Relaxed structures: Ag2S

In Ag2S, every S atom was replaced by Se or Te. Each began in the structure of Ag2S, and the atoms and the lattice relaxed within its symmetry.

Ag2S (Cmcm), relaxed in r2SCAN (VASP):
{"group": "Cmcm", "cell": {"a": 4.745, "b": 6.987, "c": 7.395}, "sites": [["Ag", "4a", 0, 0, 0], ["Ag", "4c", 0, 0.3905, 0.75], ["S", "4c", 0, 0.2222, 0.25]]}

Ag2S (Cmcm), relaxed in OFR2 (VASP):
{"group": "Cmcm", "cell": {"a": 4.727, "b": 6.894, "c": 7.217}, "sites": [["Ag", "4a", 0, 0, 0], ["Ag", "4c", 0, 0.3812, 0.75], ["S", "4c", 0, 0.2313, 0.25]]}

Ag2S (Cmcm), relaxed in HSE06 (VASP) (doubtful: it relaxed to a cell whose proportions differ from the given one's by over 8%):
{"group": "Cmcm", "cell": {"a": 4.636, "b": 7.269, "c": 7.986}, "sites": [["Ag", "4b", 0, 0.5, 0], ["Ag", "4c", 0, 0.0487, 0.75], ["S", "4c", 0, 0.3173, 0.25]]}

Ag2S (Cmcm), relaxed in B1WC (VASP):
{"group": "Cmcm", "cell": {"a": 4.658, "b": 6.956, "c": 7.279}, "sites": [["Ag", "4a", 0, 0, 0], ["Ag", "4c", 0, 0.3977, 0.75], ["S", "4c", 0, 0.2228, 0.25]]}

Ag2Se (Cmcm), relaxed in r2SCAN (VASP):
{"group": "Cmcm", "cell": {"a": 4.7, "b": 7.778, "c": 7.519}, "sites": [["Ag", "4b", 0, 0.5, 0], ["Ag", "4c", 0, 0.0665, 0.75], ["Se", "4c", 0, 0.2837, 0.25]]}

Ag2Se (Cmcm), relaxed in OFR2 (VASP):
{"group": "Cmcm", "cell": {"a": 4.65, "b": 7.734, "c": 7.342}, "sites": [["Ag", "4b", 0, 0.5, 0], ["Ag", "4c", 0, 0.0694, 0.75], ["Se", "4c", 0, 0.2787, 0.25]]}

Ag2Se (Cmcm), relaxed in HSE06 (VASP):
{"group": "Cmcm", "cell": {"a": 4.732, "b": 7.721, "c": 8.045}, "sites": [["Ag", "4b", 0, 0.5, 0], ["Ag", "4c", 0, 0.0502, 0.75], ["Se", "4c", 0, 0.3042, 0.25]]}

Ag2Se (Cmcm), relaxed in B1WC (VASP):
{"group": "Cmcm", "cell": {"a": 4.711, "b": 7.526, "c": 7.29}, "sites": [["Ag", "4a", 0, 0, 0], ["Ag", "4c", 0, 0.4129, 0.75], ["Se", "4c", 0, 0.2287, 0.25]]}

Ag2Te (Cmcm), relaxed in r2SCAN (VASP):
{"group": "Cmcm", "cell": {"a": 4.706, "b": 8.574, "c": 7.947}, "sites": [["Ag", "4a", 0, 0, 0], ["Ag", "4c", 0, 0.464, 0.25], ["Te", "4c", 0, 0.209, 0.75]]}

Ag2Te (Cmcm), relaxed in PBEsol (VASP):
{"group": "Cmcm", "cell": {"a": 4.613, "b": 8.514, "c": 7.63}, "sites": [["Ag", "4a", 0, 0, 0], ["Ag", "4c", 0, 0.4586, 0.25], ["Te", "4c", 0, 0.2168, 0.75]]}

Ag2Te (Cmcm), relaxed in OFR2 (VASP):
{"group": "Cmcm", "cell": {"a": 4.644, "b": 8.516, "c": 7.743}, "sites": [["Ag", "4a", 0, 0, 0], ["Ag", "4c", 0, 0.4604, 0.25], ["Te", "4c", 0, 0.214, 0.75]]}

Ag2Te (Cmcm), relaxed in B1WC (VASP):
{"group": "Cmcm", "cell": {"a": 4.681, "b": 8.373, "c": 7.757}, "sites": [["Ag", "4b", 0, 0.5, 0], ["Ag", "4c", 0, 0.0464, 0.25], ["Te", "4c", 0, 0.2841, 0.75]]}

Ag2Te (Cmcm), relaxed in LDA (SIESTA) (doubtful: it relaxed to a cell whose proportions differ from the given one's by over 8%):
{"group": "Cmcm", "cell": {"a": 4.573, "b": 8.605, "c": 7.19}, "sites": [["Ag", "4b", 0, 0.5, 0], ["Ag", "4c", 0, 0.0517, 0.25], ["Te", "4c", 0, 0.27, 0.75]]}

Ag2Se (Cmcm), held on the lattice of Ag2S, relaxed in r2SCAN (VASP):
{"group": "Cmcm", "cell": {"a": 4.736, "b": 7.003, "c": 7.409}, "sites": [["Ag", "4a", 0, 0, 0], ["Ag", "4c", 0, 0.3685, 0.75], ["Se", "4c", 0, 0.253, 0.25]]}

Ag2Se (Cmcm), held on the lattice of Ag2S, relaxed in PBEsol (VASP):
{"group": "Cmcm", "cell": {"a": 4.65, "b": 6.94, "c": 7.201}, "sites": [["Ag", "4b", 0, 0.5, 0], ["Ag", "4c", 0, 0.1351, 0.75], ["Se", "4c", 0, 0.2392, 0.25]]}

Ag2Se (Cmcm), held on the lattice of Ag2S, relaxed in OFR2 (VASP):
{"group": "Cmcm", "cell": {"a": 4.704, "b": 6.942, "c": 7.236}, "sites": [["Ag", "4b", 0, 0.5, 0], ["Ag", "4c", 0, 0.1379, 0.75], ["Se", "4c", 0, 0.24, 0.25]]}

Ag2Se (Cmcm), held on the lattice of Ag2S, relaxed in HSE06 (VASP) (doubtful: it relaxed to a cell whose proportions differ from the given one's by over 8%):
{"group": "Cmcm", "cell": {"a": 4.637, "b": 7.268, "c": 7.984}, "sites": [["Ag", "4a", 0, 0, 0], ["Ag", "4c", 0, 0.423, 0.75], ["Se", "4c", 0, 0.215, 0.25]]}

Ag2Se (Cmcm), held on the lattice of Ag2S, relaxed in B1WC (VASP):
{"group": "Cmcm", "cell": {"a": 4.666, "b": 6.943, "c": 7.263}, "sites": [["Ag", "4b", 0, 0.5, 0], ["Ag", "4c", 0, 0.1316, 0.75], ["Se", "4c", 0, 0.2432, 0.25]]}
